Ba4EuHf4S13 (I4/mmm)

The starting structure is that of Ba5Hf4S13 (I4/mmm), with the Ba on one of its sites replaced by Eu.

VASP relaxed the atoms and the lattice in PBE+U, with PBE PAW potentials (S, Ba_sv_GW, Eu, Hf_pv), a 520 eV cutoff, Gaussian smearing of 0.05 eV, U = 6 eV on Eu f and 5×5×5 k-points along the computed cell's own vectors. The spins are collinear and spin–orbit coupling is left out, so no moment has an orbital part. An atom's moment is the part within a sphere round it, so the atoms' moments needn't add up to the cell's.

Computing times, on virtual CPUs of a shared Intel Xeon server
Method | k-points | Work | Runs | Total CPU time
PBE+U (VASP) | 5×5×5 | 1 cell of 22 atoms, relaxed | 3 | 4.7 h
A total includes any relaxation, mostly from another method's geometry, and further runs for band edges, spin states, other properties or references, whose cells and meshes can differ.

A machine-learned potential finds that the relaxed structure, once disturbed, distorts and gains about 26 meV per atom or more. The PBE+U formation energy is against the pure elements, each relaxed by the same method. It includes the fitted corrections of Wang et al. (2021) that the Materials Project uses: −0.503 eV for each S. In a test on known compounds, such values lay typically 0.05 eV per atom from measured enthalpies, and over 0.18 in one case of ten. It doesn't show whether the crystal is stable against other compounds.

Net spin moment of the 22-atom cell: PBE+U gives 7.00 μB
Formation energy: PBE+U gives −2.127 eV/atom
Volume: PBE+U gives 25.72 Å³ per atom

In PBE+U the state given has parallel spins, and a gap at the computed k-points. Its spins started with sizes of 7 μB on Eu. The crystal was relaxed from a start with parallel spins. No other order was tried, so the true one is left open. The relaxation kept the symmetry of the atoms and their starting spins. Any distortions of under 0.02 Å were then averaged out.

The crystal is tetragonal, I4/mmm (No. 139), with a = 4.986 Å, c = 45.520 Å. These and the sites are of the conventional cell, and the computed one has 22 atoms.

Element | Site | Position | Spin moment in PBE+U (μB)
S | 4e | 0, 0, 0.1094 | 0.00
S | 8g | 0, 1/2, 0.1631 | 0.00
S | 8g | 0, 1/2, 0.0533 | −0.01
S | 4e | 0, 0, 0.2208 | 0.00
S | 2a | 0, 0, 0 | −0.01
Ba | 4e | 0, 0, 0.2894 | 0.00
Ba | 4e | 0, 0, 0.3940 | 0.00
Eu | 2b | 0, 0, 1/2 | 6.74
Hf | 4e | 0, 0, 0.1662 | 0.00
Hf | 4e | 0, 0, 0.0547 | 0.00